Computed properties of CuZnSSe (P3m1)

The starting structure is that of ZnSe (P6_3mc), with 1/2 of the Se replaced by S and 1/2 of the Zn replaced by Cu in one ordered arrangement.

How was it computed?
We optimised the atoms and lattice with plane-wave PBE in GPAW, keeping the symmetry. For comparison we relaxed it with the machine-learned potential PET-OMat-S.

Computing times, on virtual CPUs of a shared server
Method | k-points | One run
PBE (GPAW) | 11×11×6 | 82 s on 2 CPUs
PET-OMat-S | n/a | under 1 s on 1 CPU
One run is the wall time to compute the 4-atom cell from scratch, at fixed geometry with those k-points, plus any analysis of its bands, orbitals and charges, which differs between methods.

The density of states is a broadened average over interpolated bands, and can be 20% or more from the value at the Fermi level itself. The formation energy's elemental references include the S8 molecule. The Fermi velocity is from interpolated bands, which at times puts it 10 to 20% too low.

What does the calculation predict?
Formation energy (eV/atom): PBE gives −0.440, PET-OMat-S gives −0.442
Volume per atom (Å³): PBE gives 20.57, PET-OMat-S gives 20.47
Bulk modulus (GPa): PET-OMat-S gives 67
Density of states at E_F (states/eV per atom): PBE gives 0.49
Highest phonon at Γ (cm⁻¹): PBE gives 282, PET-OMat-S gives 284
Mean Fermi velocity (10⁵ m/s): PBE gives 3.9

It has no band gap in PBE, and the states at the Fermi level are mainly Cu d and Se p.

What is known of its stability?
At 0 K, PBE finds no imaginary vibration at the zone centre.

Where are the atoms?
Trigonal, P3m1 (No. 156), with a = 3.813 Å, c = 6.535 Å
S 1b (1/3, 2/3, 0.369)
Cu 1b (1/3, 2/3, 0.017)
Zn 1c (2/3, 1/3, 0.491)
Se 1c (2/3, 1/3, 0.873)